ZrVC (I-42d)

ZrVC was derived from TiVC (I-42d) by replacing Ti by Zr.

Method
The geometry is from r2SCAN (our DFT code, 500 eV cutoff) under symmetry constraints. Values from the hybrid HSE06 (our DFT code), PBEsol (our DFT code) and the machine-learned potential PET-MAD-S 1.6 follow a separate relaxation.

Computing times, on virtual CPUs of a shared Intel Xeon server
Method | k-points | One run
r2SCAN (our DFT code) | 7×7×7 | 2.7 min on 1 CPU
r2SCAN (GPAW) | 7×7×7 | not given
PBEsol (our DFT code) | 7×7×7 | 89 s on 1 CPU
mBEEF (VASP) | 7×7×7 | not given
r2SCAN+SOC (our DFT code) | 7×7×7 | 2.1 min on 4 CPUs
HSE06 (our DFT code) | 7×7×7 | 2.6 min on 8 CPUs
HSE12s (our DFT code) | 7×7×7 | 3.2 min on 8 CPUs
PET-MAD-S 1.6 | n/a | under 1 s on 1 CPU
One run is the wall time to compute the 12-atom cell from scratch, at fixed geometry with those k-points, plus any analysis of its bands, orbitals and charges, which differs between methods.

A machine-learned potential finds that this structure, once disturbed, distorts and gains at least 5 meV per atom. The formation energy's elemental references include diamond-cubic C. HSE06 tends to make a metal's bands too wide and its moments too large, so a GGA is often nearer to measurement. The density of states is a broadened average over interpolated bands, and can be 20% or more from the value at the Fermi level itself.

Structure
The crystal is tetragonal (I-42d). Its primitive cell in extended XYZ format, in Å:
12
Lattice="-3.6456 3.6456 3.1545 3.6456 -3.6456 3.1545 3.6456 3.6456 -3.1545" pbc="T T T"
C 1.823 5.256 -0.789
C 1.611 1.823 3.943
C 1.823 -1.611 2.366
C 2.035 1.823 0.789
Zr -1.823 3.905 2.366
Zr 0.259 5.468 0.789
Zr 1.823 3.387 2.366
Zr -0.259 1.823 0.789
V 1.823 3.225 -0.789
V -0.421 1.823 3.943
V 1.823 0.421 2.366
V 4.066 1.823 0.789

Properties
Formation energy (eV/atom): r2SCAN gives −0.487, HSE06 gives −0.475, PBEsol gives −0.439, PET-MAD-S 1.6 gives −0.478
Volume per atom (Å³): r2SCAN gives 13.97, HSE06 gives 13.71, PBEsol gives 13.65, PET-MAD-S 1.6 gives 13.94
Density of states within 0.4 eV of E_F (states/eV per atom): r2SCAN gives 0.59, HSE06 gives 0.41, PBEsol gives 0.63

It has no band gap in r2SCAN, and the states at the Fermi level are mainly V d and Zr d. It has none in HSE06 or HSE12s either.

Stability
At 0 K, PBEsol finds it unstable against strain.